Computed properties of AgCo3Al4 (P4/mmm)

This crystal was modelled from IrCo3Al4 (P4/mmm) by replacing Ir by Ag.

The geometry is from r2SCAN (VASP, 450 eV cutoff) under symmetry constraints. Values from PBEsol (VASP) and the machine-learned potential PET-OMat-S follow a separate relaxation.

Computing times, on virtual CPUs of a shared Intel Xeon server
Method | k-points | One run
r2SCAN (VASP) | 12×12×3 | 4.6 min on 1 CPU
PBEsol (VASP) | 12×12×3 | 65 s on 1 CPU
r2SCAN+rVV10 (VASP) | 12×12×3 | 3.5 min on 2 CPUs
PET-OMat-S | n/a | under 1 s on 1 CPU
One run is the wall time to compute the 8-atom cell from scratch, at fixed geometry with those k-points, plus any analysis of its bands, orbitals and charges, which differs between methods.

The properties listed below are for a state with no moment on Co. The density of states is a broadened average over interpolated bands, and can be 20% or more from the value at the Fermi level itself.

The crystal is tetragonal (P4/mmm). Its primitive cell in extended XYZ format, in Å:
8
Lattice="2.8107 0 0 0 2.8107 0 0 0 12.6277" pbc="T T T"
Al 1.405 1.405 1.425
Al 1.405 1.405 11.202
Al 1.405 1.405 4.276
Al 1.405 1.405 8.352
Co 0 0 0
Co 0 0 2.876
Co 0 0 9.752
Ag 0 0 6.314

Property | r2SCAN | PBEsol | PET-OMat-S
Formation energy (eV/atom) | −0.424 | −0.491 | −0.469
Volume per atom (Å³) | 12.47 | 12.42 | 12.84
Bulk modulus (GPa) | 158 | 159 | 138
Density of states at E_F (states/eV per atom) | 0.45 | 0.50 | n/a
Shear modulus (GPa) | 79 | 75 | 72
Debye temperature from elasticity (K) | 497 | 485 | 479
Highest phonon at Γ (cm⁻¹) | n/a | 401 | 377

It has no band gap in r2SCAN, and the states at the Fermi level are mainly Co d. The hybrid HSE06 in the program VASP has no result, as it failed a test of convergence.

At 0 K, PBEsol finds no imaginary vibration at the zone centre.